Trigonal Hg3Co3B4O12 from first principles

The starting structure is that of Cd3Zn3B4O12 (R3), with Zn replaced by Co, and Cd replaced by Hg.

VASP relaxed the atoms and the lattice in PBE+U, with PBE PAW potentials (B, O, Co, Hg), a 520 eV cutoff, Gaussian smearing of 0.05 eV, U = 3.32 eV on Co d and 4×4×4 k-points along the computed cell's own vectors. r2SCAN was run once at that geometry, with no U, from the same starting spins. The spins are collinear and spin–orbit coupling is left out, so no moment has an orbital part. An atom's moment is the part within a sphere round it, so the atoms' moments needn't add up to the cell's. In a test, such moments on V to Ni lay typically 0.2 to 0.4 μB from measured ordered moments. In a test, a search of spin orders like the one below ended with antiparallel spins for three in four known antiferromagnets, and with parallel ones for seven in eight ferromagnets.

Computing times, on virtual CPUs of a shared server
Method | k-points | Work | Runs | Total CPU time
PBE+U (VASP) | 4×4×4 | 1 cell of 22 atoms, relaxed | 4 | 3.2 h
r2SCAN (VASP) | 4×4×4 | 1 cell of 22 atoms, fixed geometry | 1 | 84 min
A total includes any relaxation, mostly from another method's geometry, and further runs for band edges, spin states, other properties or references, whose cells and meshes can differ.

The PBE+U formation energy is against the pure elements, each relaxed by the same method but with no U on Co. It includes the fitted corrections of Wang et al. (2021) that the Materials Project uses: −0.687 eV for each O and −1.638 eV for each Co. In a test on known compounds, such values lay typically 0.05 eV per atom from measured enthalpies, and over 0.18 in one case of ten. It doesn't show whether the crystal is stable against other compounds.

The crystal is trigonal (R3). Its 22-atom cell in POSCAR format:
Hg3Co3B4O12
1.0
4.2939 2.4791 4.4003
-4.2939 2.4791 4.4003
0 -4.9582 4.4003
B O Co Hg
4 12 3 3
Direct
0.8943 0.8943 0.8943
0.4088 0.4088 0.4088
0.6334 0.6334 0.6334
0.1531 0.1531 0.1531
0.7988 0.0819 0.8054
0.8054 0.7988 0.0819
0.0819 0.8054 0.7988
0.356 0.2802 0.59
0.59 0.356 0.2802
0.2802 0.59 0.356
0.8184 0.5637 0.5188
0.5188 0.8184 0.5637
0.5637 0.5188 0.8184
0.3397 0.0693 0.0507
0.0507 0.3397 0.0693
0.0693 0.0507 0.3397
0.5151 0.2222 0.83
0.83 0.5151 0.2222
0.2222 0.83 0.5151
0.019 0.3362 0.7177
0.7177 0.019 0.3362
0.3362 0.7177 0.019

Spin moments in μB, in the same order of atoms:
PBE+U: 0.00 0.00 0.00 0.00 0.04 0.04 −0.04 0.04 0.03 −0.03 0.03 −0.02 0.03 0.04 0.04 −0.03 2.72 2.72 −2.72 0.01 0.00 0.00
r2SCAN: 0.00 0.00 0.00 0.00 0.06 0.05 −0.05 0.05 0.05 −0.04 0.04 −0.03 0.04 0.06 0.05 −0.05 2.67 2.67 −2.67 0.00 0.00 0.00

Property | Method and value
Net spin moment of the 22-atom cell | PBE+U gives 3.00 μB, r2SCAN gives 3.00 μB
Formation energy | PBE+U gives −1.787 eV/atom
Volume | PBE+U gives 12.77 Å³ per atom

In PBE+U the state given has antiparallel spins that don't cancel, and a gap at the computed k-points. Its spins started with sizes of 4 μB on Co. The crystal was first relaxed from a start with parallel spins, and one other pattern of signs was then tried at that geometry. That lay 2 meV per atom of Co below the first state, so it was relaxed in its turn and is the one given. The first had parallel spins, with a net moment of 9.00 μB for this cell. So small a difference leaves the true order open. The relaxation kept the symmetry of the atoms and their starting spins. Any distortions of under 0.02 Å were then averaged out.